Computed properties of BaSrLi (I4mm)

This crystal was built from BaSrCu (I4mm) by replacing Cu by Li.

r2SCAN: meta-GGA DFT (our DFT code), gave the structure
HSE06: hybrid DFT (our DFT code), relaxed for itself

Computing times, on virtual CPUs of a shared AMD EPYC server
Method | k-points | One run
r2SCAN (our DFT code) | 9×9×9 | 64 s on 1 CPU
r2SCAN+rVV10 (VASP) | 9×9×9 | not given
HISS (our DFT code) | 7×7×7 | 35 s on 4 CPUs
HSE06 (our DFT code) | 7×7×7 | 36 s on 4 CPUs
One run is the wall time to compute the 3-atom cell from scratch, at fixed geometry with those k-points, plus any analysis of its bands, orbitals and charges, which differs between methods.

The plasma energy is the unscreened one, from the bands' slopes on the Fermi surface, which was sampled on a fine grid of its own, and not on the k-mesh. It is not the plasmon's energy, which is shifted by transitions between bands. Among metals that have been measured, Drude fits to optical data mostly come within 10% of such values for simple and noble metals. They are up to about 40% lower for transition metals and their compounds, and lower still for strongly correlated ones. The mean over directions is a root mean square. The resistivity is only the part that phonons cause in a perfect, ordered crystal, by the Boltzmann equation with harmonic phonons and no thermal expansion. In tests, half of 74 compounds measured 1.1 to 2 times r2SCAN's value, or 1.2 to 2.1 times PBEsol's, in part from their defects. A quarter measured more, carbides often several times as much, and a few about a third less than was computed. The mean over directions is the inverse of the mean conductivity, and is near a polycrystal's value. HSE06 tends to make a metal's bands too wide and its moments too large, so a GGA is often nearer to measurement.

Method | Formation energy (eV/atom) | Volume per atom (Å³) | Resistivity from phonons at 300 K (mean over directions), in μΩ cm | Drude plasma energy (mean over directions), in eV
r2SCAN | 0.021 | 48.33 | 44.6 | 3.03
HSE06 | 0.018 | 49.20 | n/a | n/a

It has no band gap in r2SCAN. It has none in HISS or HSE06 either. PBEsol in our DFT code disagrees on the volume per atom, giving 44.00 Å³. Local-orbital PBEsol in the program CP2K disagrees on the volume per atom, giving 44.17 Å³. mBEEF in the program VASP has no result, as its relaxation didn't settle in 14 steps.

At 0 K, r2SCAN finds no imaginary vibration in a supercell of 192 atoms. In r2SCAN it is unstable against its elements.

data_BaSrLi
_symmetry_space_group_name_H-M 'I4mm'
_symmetry_Int_Tables_number 107
_cell_length_a 4.349
_cell_length_b 4.349
_cell_length_c 15.33
_cell_angle_alpha 90
_cell_angle_beta 90
_cell_angle_gamma 90
loop_
_atom_site_label
_atom_site_fract_x
_atom_site_fract_y
_atom_site_fract_z
Li1 0 0 0.363
Sr1 0 0 0.7316
Ba1 0 0 0.0145